Relaxed structures: Si5C3

Shear strain was applied to Si5C3 between [001] and [010]. The strain is the decrease of the right angle between them, in hundredths of a radian. Indices refer to the conventional cell of the ordered crystal (Cm). Only the atoms relaxed in the strained cells.

Si5C3 (Cm), relaxed in r2SCAN (VASP):
{"group": "Cm", "cell": {"a": 10.901, "b": 3.198, "c": 5.739, "beta": 99.67}, "sites": [["C", "2a", 0.1183, 0.5, 0.8582], ["C", "2a", 0.1315, 0, 0.389], ["C", "2a", 0.3755, 0.5, 0.6254], ["Si", "2a", 0.1617, 0, 0.0532], ["Si", "2a", 0.1948, 0.5, 0.5642], ["Si", "2a", 0.3711, 0, 0.1194], ["Si", "2a", 0.4414, 0, 0.7788], ["Si", "2a", 0.4557, 0.5, 0.3617]]}

Si5C3 (Cm), relaxed in PBEsol (VASP):
{"group": "Cm", "cell": {"a": 10.918, "b": 3.167, "c": 5.748, "beta": 99.5}, "sites": [["C", "2a", 0.1185, 0.5, 0.8575], ["C", "2a", 0.1323, 0, 0.3887], ["C", "2a", 0.3749, 0.5, 0.6252], ["Si", "2a", 0.1598, 0, 0.0532], ["Si", "2a", 0.1952, 0.5, 0.5651], ["Si", "2a", 0.3698, 0, 0.1171], ["Si", "2a", 0.442, 0, 0.7777], ["Si", "2a", 0.4574, 0.5, 0.3654]]}

Si5C3 (Cm), relaxed in optB88-vdW (CP2K):
{"group": "Cm", "cell": {"a": 10.934, "b": 3.227, "c": 5.758, "beta": 99.71}, "sites": [["C", "2a", 0.1182, 0.5, 0.8586], ["C", "2a", 0.131, 0, 0.3891], ["C", "2a", 0.376, 0.5, 0.6252], ["Si", "2a", 0.1624, 0, 0.0534], ["Si", "2a", 0.1948, 0.5, 0.564], ["Si", "2a", 0.3716, 0, 0.1204], ["Si", "2a", 0.4412, 0, 0.7799], ["Si", "2a", 0.4547, 0.5, 0.3594]]}

Si5C3 (Cm), +0.75% shear strain between [001] and [010], relaxed in r2SCAN (VASP):
8
Lattice="0.9016 -1.5963 5.3761 0.9135 1.6032 5.3761 -5.7407 -0.0218 -0.0085" pbc="T T T"
Si -3.584 -0.013 0.471
C -1.924 -0.007 1.335
Si -1.948 -0.008 3.278
C -0.121 -0.001 4.103
Si -0.256 -0.005 6.004
Si -3.913 -0.009 6.754
Si -3.914 -0.018 9.006
C -1.931 -0.006 9.333

Si5C3 (Cm), +0.75% shear strain between [001] and [010], relaxed in PBEsol (VASP):
8
Lattice="0.8907 -1.5804 5.3855 0.9026 1.5871 5.3855 -5.7478 -0.0216 0.0043" pbc="T T T"
Si -3.572 -0.013 0.461
C -1.929 -0.007 1.349
Si -1.953 -0.008 3.284
C -0.135 -0.001 4.11
Si -0.277 -0.005 6.011
Si -3.943 -0.008 6.792
Si -3.936 -0.019 9.054
C -1.958 -0.005 9.349

Si5C3 (Cm), +0.75% shear strain between [001] and [010], relaxed in optB88-vdW (CP2K):
8
Lattice="0.906 -1.6106 5.3904 0.9179 1.6175 5.3904 -5.7557 -0.022 -0.0108" pbc="T T T"
Si -3.605 -0.014 0.481
C -1.931 -0.007 1.332
Si -1.953 -0.008 3.286
C -0.118 -0.002 4.115
Si -0.248 -0.004 6.022
Si -3.916 -0.009 6.765
Si -3.921 -0.018 9.02
C -1.931 -0.006 9.362

Si5C3 (Cm), +1.5% shear strain between [001] and [010], relaxed in r2SCAN (VASP):
8
Lattice="0.8957 -1.5929 5.3761 0.9194 1.6066 5.3761 -5.7407 -0.0435 -0.0085" pbc="T T T"
Si -3.583 -0.027 0.471
C -1.924 -0.014 1.335
Si -1.948 -0.016 3.278
C -0.121 -0.003 4.104
Si -0.256 -0.009 6.005
Si -3.913 -0.019 6.754
Si -3.914 -0.035 9.006
C -1.932 -0.012 9.333

Si5C3 (Cm), +1.5% shear strain between [001] and [010], relaxed in PBEsol (VASP):
8
Lattice="0.8848 -1.577 5.3855 0.9085 1.5905 5.3855 -5.7478 -0.0431 0.0043" pbc="T T T"
Si -3.572 -0.025 0.461
C -1.929 -0.014 1.349
Si -1.953 -0.017 3.284
C -0.135 -0.003 4.11
Si -0.277 -0.011 6.011
Si -3.944 -0.015 6.792
Si -3.936 -0.038 9.054
C -1.958 -0.011 9.349

Si5C3 (Cm), +1.5% shear strain between [001] and [010], relaxed in optB88-vdW (CP2K):
8
Lattice="0.9001 -1.6071 5.3904 0.9239 1.6209 5.3904 -5.7557 -0.0439 -0.0108" pbc="T T T"
Si -3.605 -0.027 0.481
C -1.931 -0.014 1.332
Si -1.953 -0.016 3.286
C -0.118 -0.003 4.115
Si -0.248 -0.009 6.022
Si -3.916 -0.019 6.765
Si -3.921 -0.035 9.02
C -1.931 -0.012 9.362

Si5C3 (Cm), +2.25% shear strain between [001] and [010], relaxed in r2SCAN (VASP):
8
Lattice="0.8897 -1.5895 5.3761 0.9253 1.61 5.3762 -5.7407 -0.0653 -0.0085" pbc="T T T"
Si -3.584 -0.04 0.471
C -1.925 -0.02 1.335
Si -1.948 -0.024 3.278
C -0.121 -0.004 4.104
Si -0.256 -0.014 6.004
Si -3.914 -0.028 6.754
Si -3.914 -0.053 9.006
C -1.931 -0.017 9.333

Si5C3 (Cm), +2.25% shear strain between [001] and [010], relaxed in PBEsol (VASP):
8
Lattice="0.8788 -1.5736 5.3855 0.9145 1.5939 5.3855 -5.7478 -0.0647 0.0043" pbc="T T T"
Si -3.572 -0.038 0.461
C -1.929 -0.02 1.349
Si -1.953 -0.025 3.284
C -0.135 -0.004 4.11
Si -0.277 -0.016 6.011
Si -3.944 -0.023 6.792
Si -3.935 -0.056 9.054
C -1.958 -0.016 9.349

Si5C3 (Cm), +2.25% shear strain between [001] and [010], relaxed in optB88-vdW (CP2K):
8
Lattice="0.8941 -1.6037 5.3904 0.9298 1.6243 5.3905 -5.7557 -0.0659 -0.0108" pbc="T T T"
Si -3.604 -0.041 0.481
C -1.931 -0.02 1.333
Si -1.953 -0.024 3.286
C -0.118 -0.005 4.115
Si -0.248 -0.013 6.022
Si -3.917 -0.029 6.765
Si -3.92 -0.053 9.02
C -1.931 -0.018 9.362
